Relaxed structures: Ni4AlAs3

The Al and As atoms of Ni4AlAs3 were arranged in different patterns on the sites that they share. All patterns used one cell of 16 atoms with 8 of these sites, and the atoms and the lattice relaxed.

Ni4AlAs3 (P-3m1), P-3m1 order with 12% unlike pairs, relaxed in PBEsol (VASP):
{"group": "P-3m1", "cell": {"a": 3.606, "c": 19.612}, "sites": [["Al", "2d", "1/3", "2/3", 0.0601], ["As", "2d", "1/3", "2/3", 0.3105], ["As", "2d", "1/3", "2/3", 0.5628], ["As", "2d", "1/3", "2/3", 0.8181], ["Ni", "1a", 0, 0, 0], ["Ni", "1b", 0, 0, 0.5], ["Ni", "2c", 0, 0, 0.1261], ["Ni", "2c", 0, 0, 0.2487], ["Ni", "2c", 0, 0, 0.3737]]}
